Relaxed structures: Sn

Films of Sn with (10-10) faces were cut to different thicknesses. Hydrogen caps every broken bond. The in-plane lattice was held at the bulk's, and all atoms relaxed.

The (10-10) surface of Sn (P63/mmc), 4.0 Å film, hydrogen-capped, relaxed in PBEsol (VASP):
8
Lattice="4.6106 0 0 0 7.5687 0 0 0 17.6254" pbc="T T F"
H 2.305 3.856 6.564
H 2.305 7.497 6.564
Sn 2.305 0.492 8.197
Sn 2.305 3.293 8.197
Sn 0 4.276 9.429
Sn 0 7.077 9.429
H 0 0.072 11.061
H 0 3.712 11.061

The (10-10) surface of Sn (P63/mmc), 8.0 Å film, hydrogen-capped, relaxed in PBEsol (VASP):
12
Lattice="4.6106 0 0 0 7.5687 0 0 0 21.6114" pbc="T T F"
H 2.305 3.866 6.565
H 2.305 7.487 6.565
Sn 2.305 0.486 8.201
Sn 2.305 3.299 8.201
Sn 0 4.263 9.486
Sn 0 7.09 9.486
Sn 0 0.478 12.125
Sn 0 3.306 12.125
Sn 2.305 4.27 13.41
Sn 2.305 7.083 13.41
H 2.305 0.082 15.046
H 2.305 3.702 15.046

The (10-10) surface of Sn (P63/mmc), 12.0 Å film, hydrogen-capped, relaxed in PBEsol (VASP):
16
Lattice="4.6106 0 0 0 7.5687 0 0 0 25.5974" pbc="T T F"
H 2.305 3.867 6.564
H 2.305 7.486 6.564
Sn 2.305 0.486 8.2
Sn 2.305 3.299 8.2
Sn 0 4.263 9.488
Sn 0 7.09 9.488
Sn 0 0.474 12.137
Sn 0 3.31 12.137
Sn 2.305 4.259 13.461
Sn 2.305 7.095 13.461
Sn 2.305 0.479 16.109
Sn 2.305 3.306 16.109
Sn 0 4.27 17.397
Sn 0 7.083 17.397
H 0 0.083 19.034
H 0 3.701 19.034
